Tetragonal Rb2MoBr5I from first principles

The starting structure is a calculated one from the Alexandria database (agm005167734).

Method
r2SCAN: meta-GGA DFT (VASP), gave the structure
PBEsol: plane-wave DFT (GPAW), relaxed for itself
SevenNet-l3i5: machine-learned potential, relaxed for itself

Computing times, on virtual CPUs of a shared Intel Xeon server
Method | k-points | One run
r2SCAN (VASP) | 6×6×6 | not given
r2SCAN (GPAW) | 6×6×6 | 7.6 min on 8 CPUs
PBEsol (GPAW) | 6×6×6 | 3 min on 6 CPUs
mBEEF (VASP) | 6×6×6 | not given
HSE06 (VASP) | 4×4×4 | not given
SevenNet-l3i5 | n/a | under 1 s on 1 CPU
PBEsol+DMFT (w2dynamics) | 6×6×6 | not given
One run is the wall time to compute the 9-atom cell from scratch, at fixed geometry with those k-points, plus any analysis of its bands, orbitals and charges, which differs between methods. DMFT's k-points and times are for primitive cells, which can have fewer atoms, and one run covers its bands and all the iterations of its loop.

r2SCAN often misses the gap of magnetic compounds like this one. The formation energy's elemental references include the Br2 molecule and the I2 molecule. The density of states is a broadened average over interpolated bands, and can be 20% or more from the value at the Fermi level itself. Bulk Rb2MoBr5I was computed with parallel spins. At its relaxed geometry under PBEsol, one antiparallel start ends about 45 meV per magnetic atom higher, and no other order was tried.

Structure
The crystal is tetragonal (I4mm). Its primitive cell in fractional coordinates:
a, b, c = 7.726, 7.726, 7.726 Å; α, β, γ = 122.23°, 122.23°, 86.18°
Br 0.0193 0.0193 0
Br 0.4911 0.4911 0.4803
Br 0.4911 0.0109 0
Br 0.0109 0.0109 0.5197
Br 0.0109 0.4911 0
Rb 0.5017 0.0017 0.5
Rb 0.0017 0.5017 0.5
Mo 0.2497 0.2497 0
I 0.4969 0.4969 0

Properties
Property | r2SCAN | PBEsol | SevenNet-l3i5
Formation energy (eV/atom) | −1.399 | −1.223 | −1.180
Spin moment per atom (μB) | 0.22 | 0.22 | n/a
Volume per atom (Å³) | 34.93 | 32.75 | 36.45
Bulk modulus (GPa) | n/a | n/a | 9
Density of states at E_F (states/eV per atom) | 0.31 | 0.58 | n/a

It has no band gap in r2SCAN, and the states at the Fermi level are mainly Mo d and Br p. Dynamical mean-field theory (PBEsol+DMFT in w2dynamics; U = 3.7 eV and J = 0.53 eV on Mo d; a static U of 3 eV on Br p and 3 eV on I p) describes the paramagnet at 600 K. Such results depend on U and J, and some true Mott insulators stay metals. The paramagnet is a metal whose quasiparticles are damped, so its mass enhancement is rough. It has a mass enhancement of 3.3 and unscreened d moments of up to 1.9 μB.

Stability
At 0 K, SevenNet-l3i5 finds no imaginary vibration in a supercell of 72 atoms.